Computed properties of FeCo2Pd4 (R-3m)

FeCo2Pd4 was derived from FeCo2Ni4 (R-3m; itself made from Ni by substitution) by replacing Ni by Pd.

How was it computed?
We optimised the atoms and lattice with plane-wave PBEsol in VASP, keeping the symmetry. For comparison we relaxed it with the machine-learned potential PET-OMat-S.

Computing times, on virtual CPUs of a shared Intel Xeon (Granite Rapids) server
Method | k-points | One run
PBEsol (VASP) | 16×16×16 | 4.8 min on 16 CPUs
PET-OMat-S | n/a | under 1 s on 1 CPU
One run is the wall time to compute the 7-atom cell from scratch, at fixed geometry with those k-points, plus any analysis of its bands, orbitals and charges, which differs between methods.

The density of states is a broadened average over interpolated bands, and can be 20% or more from the value at the Fermi level itself. The spins were started parallel, and another order may lie lower.

Where are the atoms?
Trigonal, R-3m (No. 166, hexagonal axes), with a = 2.667 Å, c = 44.877 Å
Fe 3b (0, 0, 1/2)
Co 6c (0, 0, 0.0718)
Pd 6c (0, 0, 0.3594), 6c (0, 0, 0.2143)

What does the calculation predict?
Property | Method and value
Formation energy (eV/atom) | PBEsol gives 0.063, PET-OMat-S gives 0.038
Spin moment per atom (μB) | PBEsol gives 1.13
Volume per atom (Å³) | PBEsol gives 13.17, PET-OMat-S gives 13.81
Bulk modulus (GPa) | PET-OMat-S gives 162
Density of states at E_F (states/eV per atom) | PBEsol gives 1.02

It has no band gap in PBEsol, and the states at the Fermi level are mainly Co d and Pd d.

What is known of its stability?
At 0 K, PET-OMat-S finds no imaginary vibration at the zone centre. In PBEsol it is unstable against its elements.